Relaxed structures: SnI2

Shear strain was applied to SnI2 between [0001] and [1-100]. The strain is the decrease of the right angle between them, in hundredths of a radian. Only the atoms relaxed in the strained cells.

SnI2 (P3m1), relaxed in LDA (SIESTA):
{"group": "P3m1", "cell": {"a": 4.39, "c": 20.311}, "sites": [["I", "1a", 0, 0, 0.5744], ["I", "1b", "1/3", "2/3", 0.2405], ["I", "1b", "1/3", "2/3", 0.9083], ["I", "1c", "2/3", "1/3", 0.0929], ["I", "1c", "2/3", "1/3", 0.4251], ["I", "1c", "2/3", "1/3", 0.7589], ["Sn", "1a", 0, 0, 0.0005], ["Sn", "1a", 0, 0, 0.3328], ["Sn", "1b", "1/3", "2/3", 0.6666]]}

SnI2 (P3m1), +1.12% shear strain between [0001] and [1-100], relaxed in r2SCAN+rVV10 (our DFT code):
{"group": "Cm", "cell": {"a": 7.748, "b": 4.473, "c": 21.123, "beta": 90.64}, "sites": [["I", "2a", 0.1642, 0.5, 0.9121], ["I", "2a", 0.165, 0.5, 0.2449], ["I", "2a", 0.3353, 0, 0.7548], ["I", "2a", 0.3355, 0, 0.0884], ["I", "2a", 0.3363, 0, 0.4213], ["I", "2a", 0.4974, 0.5, 0.5785], ["Sn", "2a", 0.0004, 0, 0.3331], ["Sn", "2a", 0.1661, 0.5, 0.6667], ["Sn", "2a", 0.4998, 0.5, 0.0002]]}

SnI2 (P3m1), +1.12% shear strain between [0001] and [1-100], relaxed in rVV10 (our DFT code):
{"group": "Cm", "cell": {"a": 7.854, "b": 4.534, "c": 20.892, "beta": 90.64}, "sites": [["I", "2a", 0.1644, 0.5, 0.9096], ["I", "2a", 0.165, 0.5, 0.242], ["I", "2a", 0.3353, 0, 0.7576], ["I", "2a", 0.3354, 0, 0.0914], ["I", "2a", 0.336, 0, 0.4238], ["I", "2a", 0.4976, 0.5, 0.5758], ["Sn", "2a", 0.0002, 0, 0.3329], ["Sn", "2a", 0.1662, 0.5, 0.6666], ["Sn", "2a", 0.4999, 0.5, 0.0004]]}

SnI2 (P3m1), +2.25% shear strain between [0001] and [1-100], relaxed in r2SCAN+rVV10 (our DFT code):
{"group": "Cm", "cell": {"a": 7.748, "b": 4.473, "c": 21.124, "beta": 91.29}, "sites": [["I", "2a", 0.1618, 0.5, 0.9121], ["I", "2a", 0.1641, 0.5, 0.2449], ["I", "2a", 0.3365, 0, 0.7549], ["I", "2a", 0.3378, 0, 0.0884], ["I", "2a", 0.3401, 0, 0.4212], ["I", "2a", 0.4938, 0.5, 0.5785], ["Sn", "2a", 0.0015, 0, 0.3331], ["Sn", "2a", 0.1647, 0.5, 0.6667], ["Sn", "2a", 0.4998, 0.5, 0.0002]]}

SnI2 (P3m1), +2.25% shear strain between [0001] and [1-100], relaxed in rVV10 (our DFT code):
{"group": "Cm", "cell": {"a": 7.854, "b": 4.534, "c": 20.893, "beta": 91.29}, "sites": [["I", "2a", 0.162, 0.5, 0.9096], ["I", "2a", 0.1643, 0.5, 0.242], ["I", "2a", 0.3364, 0, 0.7576], ["I", "2a", 0.3374, 0, 0.0914], ["I", "2a", 0.3397, 0, 0.4237], ["I", "2a", 0.4943, 0.5, 0.5759], ["Sn", "2a", 0.0014, 0, 0.3328], ["Sn", "2a", 0.1648, 0.5, 0.6667], ["Sn", "2a", 0.4997, 0.5, 0.0004]]}

SnI2 (P3m1), +3.38% shear strain between [0001] and [1-100], relaxed in r2SCAN+rVV10 (our DFT code):
{"group": "Cm", "cell": {"a": 7.749, "b": 4.473, "c": 21.125, "beta": 91.94}, "sites": [["I", "2a", 0.1594, 0.5, 0.9121], ["I", "2a", 0.1644, 0.5, 0.2448], ["I", "2a", 0.3365, 0, 0.755], ["I", "2a", 0.34, 0, 0.0884], ["I", "2a", 0.345, 0, 0.421], ["I", "2a", 0.4891, 0.5, 0.5787], ["Sn", "2a", 0.0038, 0, 0.333], ["Sn", "2a", 0.1621, 0.5, 0.6668], ["Sn", "2a", 0.4997, 0.5, 0.0002]]}

SnI2 (P3m1), +3.38% shear strain between [0001] and [1-100], relaxed in rVV10 (our DFT code):
{"group": "Cm", "cell": {"a": 7.855, "b": 4.534, "c": 20.894, "beta": 91.94}, "sites": [["I", "2a", 0.1597, 0.5, 0.9097], ["I", "2a", 0.1637, 0.5, 0.242], ["I", "2a", 0.3373, 0, 0.7575], ["I", "2a", 0.3394, 0, 0.0914], ["I", "2a", 0.3437, 0, 0.4236], ["I", "2a", 0.4906, 0.5, 0.5759], ["Sn", "2a", 0.0027, 0, 0.3328], ["Sn", "2a", 0.1633, 0.5, 0.6667], ["Sn", "2a", 0.4995, 0.5, 0.0005]]}

SnI2 (P3m1), +3.38% shear strain between [0001] and [1-100], relaxed in LDA (SIESTA):
{"group": "Cm", "cell": {"a": 7.605, "b": 4.39, "c": 20.316, "beta": 91.94}, "sites": [["I", "2a", 0.1592, 0.5, 0.9085], ["I", "2a", 0.1653, 0.5, 0.2404], ["I", "2a", 0.336, 0, 0.759], ["I", "2a", 0.3391, 0, 0.0929], ["I", "2a", 0.3454, 0, 0.4247], ["I", "2a", 0.4892, 0.5, 0.5746], ["Sn", "2a", 0.0047, 0, 0.3325], ["Sn", "2a", 0.1621, 0.5, 0.6668], ["Sn", "2a", 0.4991, 0.5, 0.0006]]}
